Relaxed structures: CuAt

In CuAt, every At atom was replaced by Br or I. Each began in the structure of CuAt, and the atoms and the lattice relaxed within its symmetry.

CuAt (F-43m), relaxed in HSE06 (our DFT code):
{"group": "F-43m", "cell": {"a": 6.307}, "sites": [["At", "4c", 0.25, 0.25, 0.25], ["Cu", "4a", 0, 0, 0]]}

CuAt (F-43m), relaxed in SOGGA (VASP):
{"group": "F-43m", "cell": {"a": 6.124}, "sites": [["At", "4c", 0.25, 0.25, 0.25], ["Cu", "4a", 0, 0, 0]]}

CuAt (F-43m), relaxed in PBEsol+SOC (our DFT code):
{"group": "F-43m", "cell": {"a": 6.189}, "sites": [["At", "4c", 0.25, 0.25, 0.25], ["Cu", "4a", 0, 0, 0]]}

CuAt (F-43m), relaxed in HSEsol (VASP):
{"group": "F-43m", "cell": {"a": 6.173}, "sites": [["At", "4c", 0.25, 0.25, 0.25], ["Cu", "4a", 0, 0, 0]]}

CuAt (F-43m), relaxed in LDA (CP2K):
{"group": "F-43m", "cell": {"a": 6.161}, "sites": [["At", "4c", 0.25, 0.25, 0.25], ["Cu", "4a", 0, 0, 0]]}

CuBr (F-43m), relaxed in SOGGA (VASP):
{"group": "F-43m", "cell": {"a": 5.562}, "sites": [["Br", "4c", 0.25, 0.25, 0.25], ["Cu", "4a", 0, 0, 0]]}

CuBr (F-43m), relaxed in PBEsol+SOC (our DFT code):
{"group": "F-43m", "cell": {"a": 5.585}, "sites": [["Br", "4c", 0.25, 0.25, 0.25], ["Cu", "4a", 0, 0, 0]]}

CuBr (F-43m), relaxed in LAK (VASP):
{"group": "F-43m", "cell": {"a": 5.773}, "sites": [["Br", "4c", 0.25, 0.25, 0.25], ["Cu", "4a", 0, 0, 0]]}

CuBr (F-43m), relaxed in HSEsol (VASP):
{"group": "F-43m", "cell": {"a": 5.624}, "sites": [["Br", "4c", 0.25, 0.25, 0.25], ["Cu", "4a", 0, 0, 0]]}

CuBr (F-43m), relaxed in LDA (CP2K):
{"group": "F-43m", "cell": {"a": 5.551}, "sites": [["Br", "4c", 0.25, 0.25, 0.25], ["Cu", "4a", 0, 0, 0]]}

CuI (F-43m), relaxed in HSE06 (our DFT code):
{"group": "F-43m", "cell": {"a": 6.094}, "sites": [["Cu", "4a", 0, 0, 0], ["I", "4c", 0.25, 0.25, 0.25]]}

CuI (F-43m), relaxed in SOGGA (VASP):
{"group": "F-43m", "cell": {"a": 5.911}, "sites": [["Cu", "4a", 0, 0, 0], ["I", "4c", 0.25, 0.25, 0.25]]}

CuI (F-43m), relaxed in PBEsol+SOC (our DFT code):
{"group": "F-43m", "cell": {"a": 5.942}, "sites": [["Cu", "4a", 0, 0, 0], ["I", "4c", 0.25, 0.25, 0.25]]}

CuI (F-43m), relaxed in LAK (VASP):
{"group": "F-43m", "cell": {"a": 6.159}, "sites": [["Cu", "4a", 0, 0, 0], ["I", "4c", 0.25, 0.25, 0.25]]}

CuI (F-43m), held on the lattice of CuAt, relaxed in HSE06 (our DFT code):
{"group": "F-43m", "cell": {"a": 6.307}, "sites": [["Cu", "4a", 0, 0, 0], ["I", "4c", 0.25, 0.25, 0.25]]}

CuI (F-43m), held on the lattice of CuAt, relaxed in PBEsol (VASP):
{"group": "F-43m", "cell": {"a": 6.157}, "sites": [["Cu", "4a", 0, 0, 0], ["I", "4c", 0.25, 0.25, 0.25]]}

CuI (F-43m), held on the lattice of CuAt, relaxed in r2SCAN (our DFT code):
{"group": "F-43m", "cell": {"a": 6.242}, "sites": [["Cu", "4a", 0, 0, 0], ["I", "4c", 0.25, 0.25, 0.25]]}

CuI (F-43m), held on the lattice of CuAt, relaxed in SOGGA (VASP):
{"group": "F-43m", "cell": {"a": 6.124}, "sites": [["Cu", "4a", 0, 0, 0], ["I", "4c", 0.25, 0.25, 0.25]]}

CuI (F-43m), held on the lattice of CuAt, relaxed in PBEsol+SOC (our DFT code):
{"group": "F-43m", "cell": {"a": 6.189}, "sites": [["Cu", "4a", 0, 0, 0], ["I", "4c", 0.25, 0.25, 0.25]]}

CuI (F-43m), held on the lattice of CuAt, relaxed in LAK (VASP):
{"group": "F-43m", "cell": {"a": 6.381}, "sites": [["Cu", "4a", 0, 0, 0], ["I", "4c", 0.25, 0.25, 0.25]]}

CuI (F-43m), held on the lattice of CuAt, relaxed in HSEsol (VASP):
{"group": "F-43m", "cell": {"a": 6.174}, "sites": [["Cu", "4a", 0, 0, 0], ["I", "4c", 0.25, 0.25, 0.25]]}

CuI (F-43m), held on the lattice of CuAt, relaxed in LDA (CP2K):
{"group": "F-43m", "cell": {"a": 6.162}, "sites": [["Cu", "4a", 0, 0, 0], ["I", "4c", 0.25, 0.25, 0.25]]}
